Relaxed structures: In2SeS

Hydrostatic pressure was applied to In2SeS. The atoms and the lattice relaxed at each pressure.

In2SeS (R3m), at 2 GPa, relaxed in PBE+D3(BJ) (GPAW):
{"group": "R3m", "cell": {"a": 3.895, "c": 23.736}, "sites": [["In", "3a", 0, 0, 0.1122], ["In", "3a", 0, 0, 0.9963], ["S", "3a", 0, 0, 0.6142], ["Se", "3a", 0, 0, 0.835]]}

In2SeS (R3m), at 4 GPa, relaxed in PBE+D3(BJ) (GPAW):
{"group": "R3m", "cell": {"a": 3.848, "c": 23.353}, "sites": [["In", "3a", 0, 0, 0.1126], ["In", "3a", 0, 0, 0.9959], ["S", "3a", 0, 0, 0.6124], ["Se", "3a", 0, 0, 0.8367]]}

In2SeS (R3m), at 6 GPa, relaxed in PBE+D3(BJ) (GPAW):
{"group": "R3m", "cell": {"a": 3.804, "c": 23.093}, "sites": [["In", "3a", 0, 0, 0.1128], ["In", "3a", 0, 0, 0.9958], ["S", "3a", 0, 0, 0.6111], ["Se", "3a", 0, 0, 0.838]]}
